Relaxed structures: Ba5Ga2Al3Sn

The amount of Cd in Ba5Ga2Al3Sn was varied, by putting it in place of one Ga atom in cells of 44 and 22 atoms. In each cell the atoms and the lattice relaxed.

Ba5Ga2Al3Sn (P-6m2), relaxed in r2SCAN+SOC:
{"group": "P-6m2", "cell": {"a": 5.988, "c": 11.195}, "sites": [["Al", "3k", 0.1743, 0.3486, 0.5], ["Ba", "1a", 0, 0, 0], ["Ba", "2h", "1/3", "2/3", 0.2014], ["Ba", "2i", "2/3", "1/3", 0.3264], ["Ga", "2g", 0, 0, 0.3231], ["Sn", "1e", "2/3", "1/3", 0]]}

Ba5Ga2Al3Sn (P-6m2), relaxed in HSE12:
{"group": "P-6m2", "cell": {"a": 5.994, "c": 11.187}, "sites": [["Al", "3k", 0.1746, 0.3492, 0.5], ["Ba", "1a", 0, 0, 0], ["Ba", "2h", "1/3", "2/3", 0.201], ["Ba", "2i", "2/3", "1/3", 0.328], ["Ga", "2g", 0, 0, 0.3225], ["Sn", "1e", "2/3", "1/3", 0]]}

Cd substituting for Ga in Ba5Ga2Al3Sn (P-6m2), 12.5% Cd, relaxed in r2SCAN:
{"group": "P3m1", "cell": {"a": 12.073, "c": 11.152}, "sites": [["Al", "3d", 0.1748, 0.5874, 0.5012], ["Al", "3d", 0.197, 0.0985, 0.5017], ["Al", "6e", 0.4184, 0.0873, 0.5008], ["Ba", "1a", 0, 0, 0.9917], ["Ba", "1b", "1/3", "2/3", 0.2048], ["Ba", "1b", "1/3", "2/3", 0.7951], ["Ba", "1c", "2/3", "1/3", 0.3261], ["Ba", "1c", "2/3", "1/3", 0.6723], ["Ba", "3d", 0.0037, 0.5019, 0.0008], ["Ba", "3d", 0.1649, 0.3299, 0.6726], ["Ba", "3d", 0.1682, 0.3363, 0.3271], ["Ba", "3d", 0.341, 0.1705, 0.2005], ["Ba", "3d", 0.3462, 0.1731, 0.8008], ["Cd", "1a", 0, 0, 0.3334], ["Ga", "1a", 0, 0, 0.6535], ["Ga", "3d", 0.0014, 0.5007, 0.6802], ["Ga", "3d", 0.0015, 0.5007, 0.3214], ["Sn", "1c", "2/3", "1/3", 0.9999], ["Sn", "3d", 0.165, 0.3301, 0.9999]]}

Cd substituting for Ga in Ba5Ga2Al3Sn (P-6m2), 12.5% Cd, relaxed in PBEsol:
{"group": "P3m1", "cell": {"a": 11.886, "c": 10.936}, "sites": [["Al", "3d", 0.0922, 0.1844, 0.5019], ["Al", "3d", 0.5876, 0.1752, 0.501], ["Al", "6e", 0.0876, 0.4149, 0.5007], ["Ba", "1a", 0, 0, 0.9909], ["Ba", "1b", "1/3", "2/3", 0.3274], ["Ba", "1b", "1/3", "2/3", 0.6726], ["Ba", "1c", "2/3", "1/3", 0.2026], ["Ba", "1c", "2/3", "1/3", 0.7977], ["Ba", "3d", 0.1694, 0.3388, 0.1999], ["Ba", "3d", 0.1708, 0.3417, 0.8005], ["Ba", "3d", 0.3313, 0.1657, 0.6725], ["Ba", "3d", 0.3372, 0.1686, 0.3273], ["Ba", "3d", 0.5012, 0.0025, 0.0007], ["Cd", "1a", 0, 0, 0.3161], ["Ga", "1a", 0, 0, 0.6725], ["Ga", "3d", 0.5, 0.0001, 0.3187], ["Ga", "3d", 0.5001, 0.0001, 0.6828], ["Sn", "1b", "1/3", "2/3", 0.0008], ["Sn", "3d", 0.3322, 0.1661, 0.9999]]}

Cd substituting for Ga in Ba5Ga2Al3Sn (P-6m2), 12.5% Cd, relaxed in r2SCAN+SOC:
{"group": "P3m1", "cell": {"a": 12.071, "c": 11.151}, "sites": [["Al", "3d", 0.0984, 0.1968, 0.5017], ["Al", "3d", 0.5874, 0.1748, 0.5012], ["Al", "6e", 0.0873, 0.4184, 0.5008], ["Ba", "1a", 0, 0, 0.9919], ["Ba", "1b", "1/3", "2/3", 0.326], ["Ba", "1b", "1/3", "2/3", 0.6722], ["Ba", "1c", "2/3", "1/3", 0.2047], ["Ba", "1c", "2/3", "1/3", 0.795], ["Ba", "3d", 0.1705, 0.3409, 0.2005], ["Ba", "3d", 0.1731, 0.3461, 0.8008], ["Ba", "3d", 0.3299, 0.1649, 0.6726], ["Ba", "3d", 0.3363, 0.1681, 0.3271], ["Ba", "3d", 0.5019, 0.0037, 0.0008], ["Cd", "1a", 0, 0, 0.3334], ["Ga", "1a", 0, 0, 0.6537], ["Ga", "3d", 0.5007, 0.0014, 0.3214], ["Ga", "3d", 0.5007, 0.0014, 0.6802], ["Sn", "1b", "1/3", "2/3", 0.9998], ["Sn", "3d", 0.3301, 0.1651, 0.9999]]}

Cd substituting for Ga in Ba5Ga2Al3Sn (P-6m2), 12.5% Cd, relaxed in HSE06:
{"group": "P3m1", "cell": {"a": 12.101, "c": 11.142}, "sites": [["Al", "3d", 0.0983, 0.1966, 0.4984], ["Al", "3d", 0.5878, 0.1756, 0.4988], ["Al", "6e", 0.0879, 0.4183, 0.4993], ["Ba", "1a", 0, 0, 0.0089], ["Ba", "1b", "1/3", "2/3", 0.3289], ["Ba", "1b", "1/3", "2/3", 0.6724], ["Ba", "1c", "2/3", "1/3", 0.2051], ["Ba", "1c", "2/3", "1/3", 0.7959], ["Ba", "3d", 0.1708, 0.3416, 0.7997], ["Ba", "3d", 0.173, 0.346, 0.1989], ["Ba", "3d", 0.33, 0.165, 0.3288], ["Ba", "3d", 0.337, 0.1685, 0.6714], ["Ba", "3d", 0.5018, 0.0036, 0.9992], ["Cd", "1a", 0, 0, 0.6673], ["Ga", "1a", 0, 0, 0.3457], ["Ga", "3d", 0.5007, 0.0014, 0.3191], ["Ga", "3d", 0.5008, 0.0015, 0.6793], ["Sn", "1b", "1/3", "2/3", 0.9999], ["Sn", "3d", 0.3297, 0.1649, 0.9999]]}

Cd substituting for Ga in Ba5Ga2Al3Sn (P-6m2), 12.5% Cd, relaxed in HSE12:
{"group": "P3m1", "cell": {"a": 12.093, "c": 11.141}, "sites": [["Al", "3d", 0.0989, 0.1978, 0.4985], ["Al", "3d", 0.5877, 0.1754, 0.4988], ["Al", "6e", 0.088, 0.4189, 0.4993], ["Ba", "1a", 0, 0, 0.0085], ["Ba", "1b", "1/3", "2/3", 0.3288], ["Ba", "1b", "1/3", "2/3", 0.6726], ["Ba", "1c", "2/3", "1/3", 0.2056], ["Ba", "1c", "2/3", "1/3", 0.7954], ["Ba", "3d", 0.1711, 0.3423, 0.7996], ["Ba", "3d", 0.1733, 0.3466, 0.1988], ["Ba", "3d", 0.3299, 0.1649, 0.3289], ["Ba", "3d", 0.3369, 0.1684, 0.6713], ["Ba", "3d", 0.5019, 0.0038, 0.9993], ["Cd", "1a", 0, 0, 0.665], ["Ga", "1a", 0, 0, 0.348], ["Ga", "3d", 0.5009, 0.0017, 0.3192], ["Ga", "3d", 0.5009, 0.0018, 0.6792], ["Sn", "1b", "1/3", "2/3", 0.9999], ["Sn", "3d", 0.3294, 0.1647, 0.9999]]}

Cd substituting for Ga in Ba5Ga2Al3Sn (P-6m2), 25% Cd, relaxed in r2SCAN:
22
Lattice="3.0352 5.2571 0 -6.0703 0 0 0 0 22.2292" pbc="T T T"
Sn 0 3.505 0.028
Ba -3.035 1.752 2.187
Cd 0 0 3.625
Ba 0 3.505 3.678
Al -4.395 0.967 5.629
Al -1.676 0.967 5.629
Al -3.035 3.322 5.629
Ga 0 0 7.447
Ba 0 3.505 7.461
Ba -3.035 1.752 8.94
Ba 0 0 11.098
Sn 0 3.505 11.087
Ba -3.035 1.752 13.379
Ga 0 0 14.688
Ba 0 3.505 14.722
Al -4.477 0.92 16.657
Al -1.593 0.92 16.657
Al -3.035 3.418 16.657
Ga 0 0 18.623
Ba 0 3.505 18.593
Ba -3.035 1.752 19.935
Ba 0 0 22.173

Cd substituting for Ga in Ba5Ga2Al3Sn (P-6m2), 25% Cd, relaxed in PBEsol:
22
Lattice="2.9832 5.167 0 -5.9664 0 0 0 0 21.8678" pbc="T T T"
Sn 0 3.445 0.021
Ba -2.983 1.722 2.134
Cd 0 0 3.481
Ba 0 3.445 3.615
Al -4.349 0.934 5.539
Al -1.617 0.934 5.539
Al -2.983 3.3 5.539
Ga 0 0 7.427
Ba 0 3.445 7.357
Ba -2.983 1.722 8.804
Ba 0 0 10.916
Sn 0 3.445 10.927
Ba -2.983 1.722 13.138
Ga 0 0 14.397
Ba 0 3.445 14.491
Al -4.404 0.902 16.383
Al -1.562 0.902 16.383
Al -2.983 3.363 16.383
Ba 0 3.445 18.282
Ga 0 0 18.364
Ba -2.983 1.722 19.623
Ba 0 0 21.8

Cd substituting for Ga in Ba5Ga2Al3Sn (P-6m2), 25% Cd, relaxed in r2SCAN+SOC:
22
Lattice="3.0343 5.2556 0 -6.0686 0 0 0 0 22.2295" pbc="T T T"
Sn 0 3.504 0.028
Ba -3.034 1.752 2.189
Cd 0 0 3.625
Ba 0 3.504 3.677
Al -4.394 0.967 5.628
Al -1.674 0.967 5.628
Al -3.034 3.322 5.628
Ga 0 0 7.449
Ba 0 3.504 7.462
Ba -3.034 1.752 8.939
Ba 0 0 11.098
Sn 0 3.504 11.087
Ba -3.034 1.752 13.378
Ga 0 0 14.688
Ba 0 3.504 14.722
Al -4.477 0.919 16.657
Al -1.592 0.919 16.657
Al -3.034 3.417 16.657
Ga 0 0 18.623
Ba 0 3.504 18.593
Ba -3.034 1.752 19.935
Ba 0 0 22.175

Cd substituting for Ga in Ba5Ga2Al3Sn (P-6m2), 25% Cd, relaxed in HSE06:
22
Lattice="3.0461 5.2761 0 -6.0923 0 0 0 0 22.1928" pbc="T T T"
Sn 0 3.517 0.053
Ba -3.046 1.759 2.176
Cd 0 0 3.627
Ba 0 3.517 3.701
Al -4.401 0.976 5.617
Al -1.691 0.976 5.617
Al -3.046 3.323 5.617
Ga 0 0 7.425
Ba 0 3.517 7.427
Ba -3.046 1.759 8.931
Ba 0 0 11.082
Sn 0 3.517 11.054
Ba -3.046 1.759 13.366
Ga 0 0 14.653
Ba 0 3.517 14.71
Al -4.488 0.926 16.63
Al -1.605 0.926 16.63
Al -3.046 3.423 16.63
Ba 0 3.517 18.55
Ga 0 0 18.603
Ba -3.046 1.759 19.887
Ba 0 0 22.136

Cd substituting for Ga in Ba5Ga2Al3Sn (P-6m2), 25% Cd, relaxed in HSE12:
22
Lattice="3.0455 5.2749 0 -6.0909 0 0 0 0 22.1764" pbc="T T T"
Sn 0 3.517 0.061
Ba -3.045 1.758 2.172
Cd 0 0 3.637
Ba 0 3.517 3.702
Al -4.396 0.979 5.612
Al -1.695 0.979 5.612
Al -3.045 3.318 5.612
Ga 0 0 7.406
Ba 0 3.517 7.415
Ba -3.045 1.758 8.929
Sn 0 3.517 11.039
Ba 0 0 11.075
Ba -3.045 1.758 13.363
Ga 0 0 14.645
Ba 0 3.517 14.698
Al -4.488 0.925 16.618
Al -1.603 0.925 16.618
Al -3.045 3.424 16.618
Ba 0 3.517 18.538
Ga 0 0 18.587
Ba -3.045 1.758 19.865
Ba 0 0 22.12
